Tetragonal Zr4Nb4Ni from first principles

Zr4Nb4Ni was modelled from Ta8Ni (I4/mmm) by replacing Ta by Zr, then replacing 50% of the Zr by Nb in an ordered pattern.

Method
Our DFT code relaxed the cell in r2SCAN, with our DFT code's soft PAW datasets, plane waves to 500 eV, Gaussian smearing of 0.1 eV. A copy was also relaxed with the hybrid HSE06 (our DFT code), PBEsol (our DFT code) and the machine-learned potential PET-OMat-S.

Computing times, on virtual CPUs of a shared AMD EPYC server
Method | k-points | One run
r2SCAN (our DFT code) | 10×10×10 | 2.2 min on 1 CPU
PBEsol (our DFT code) | 10×10×10 | 83 s on 1 CPU
TASK (VASP) | 10×10×10 | not given
r2SCAN+rVV10 (our DFT code) | 10×10×10 | 87 s on 1 CPU
HSE06 (our DFT code) | 10×10×10 | 79 s on 16 CPUs
PET-OMat-S | n/a | under 1 s on 1 CPU
One run is the wall time to compute the 9-atom cell from scratch, at fixed geometry with those k-points, plus any analysis of its bands, orbitals and charges, which differs between methods.

The cell's proportions changed by 23% as it relaxed. A machine-learned potential finds that this structure, once disturbed, distorts and gains at least 7 meV per atom. The properties listed below are for a state with no moment on Ni. HSE06 tends to make a metal's bands too wide and its moments too large, so a GGA is often nearer to measurement. The density of states is a broadened average over interpolated bands, and can be 20% or more from the value at the Fermi level itself.

Properties
Method | Formation energy (eV/atom) | Volume per atom (Å³) | Bulk modulus (GPa) | Density of states within 0.4 eV of E_F (states/eV per atom)
r2SCAN | 0.139 | 19.22 | n/a | 1.22
HSE06 | 0.187 | 19.19 | n/a | 0.94
PBEsol | 0.101 | 18.55 | n/a | 1.25
PET-OMat-S | 0.113 | 19.31 | 117 | n/a

It has no band gap in r2SCAN, and the states at the Fermi level are mainly Zr d and Nb d. It has none in HSE06 either. r2SCAN in the program GPAW has no result, as it didn't converge within the allowed steps.

Stability
At 0 K, PET-OMat-S finds it unstable, with imaginary vibration in a supercell of 18 atoms (down to 88i cm⁻¹). In r2SCAN it is unstable against its elements.

Structure
The crystal is tetragonal (I4/mmm). Its primitive cell in fractional coordinates:
a, b, c = 3.589, 7.17, 7.17 Å; α, β, γ = 93.59°, 104.49°, 75.51°
Ni 0 0 0
Nb 0.6645 0 0.3291
Nb 0.3355 0 0.6709
Nb 0.3355 0.3291 0
Nb 0.6645 0.6709 0
Zr 0.685 0.315 0.685
Zr 0.315 0.685 0.315
Zr 0 0.685 0.685
Zr 0 0.315 0.315